Relaxed structures: InVC2

In InVC2, every V atom was replaced by Nb or Ta. Each began in the structure of InVC2, and the atoms and the lattice relaxed within its symmetry.

InVC2 (P63mc), relaxed in PBEsol (VASP):
{"group": "P6_3mc", "cell": {"a": 3.395, "c": 11.015}, "sites": [["C", "2a", 0, 0, 0.4801], ["C", "2b", "1/3", "2/3", 0.2733], ["In", "2a", 0, 0, 0.1864], ["V", "2b", "1/3", "2/3", 0.4363]]}

InNbC2 (P63mc), relaxed in PBEsol (VASP):
{"group": "P6_3mc", "cell": {"a": 3.533, "c": 11.28}, "sites": [["C", "2a", 0, 0, 0.4858], ["C", "2b", "1/3", "2/3", 0.2633], ["In", "2a", 0, 0, 0.1913], ["Nb", "2b", "1/3", "2/3", 0.4356]]}

InTaC2 (P63mc), relaxed in PBEsol (VASP):
{"group": "P6_3mc", "cell": {"a": 3.532, "c": 11.298}, "sites": [["C", "2a", 0, 0, 0.4857], ["C", "2b", "1/3", "2/3", 0.2629], ["In", "2a", 0, 0, 0.1917], ["Ta", "2b", "1/3", "2/3", 0.4356]]}

InTaC2 (P63mc), held on the lattice of InVC2, relaxed in PBEsol (VASP):
{"group": "P6_3mc", "cell": {"a": 3.395, "c": 11.015}, "sites": [["C", "2a", 0, 0, 0.49], ["C", "2b", "1/3", "2/3", 0.2615], ["In", "2a", 0, 0, 0.1891], ["Ta", "2b", "1/3", "2/3", 0.4354]]}
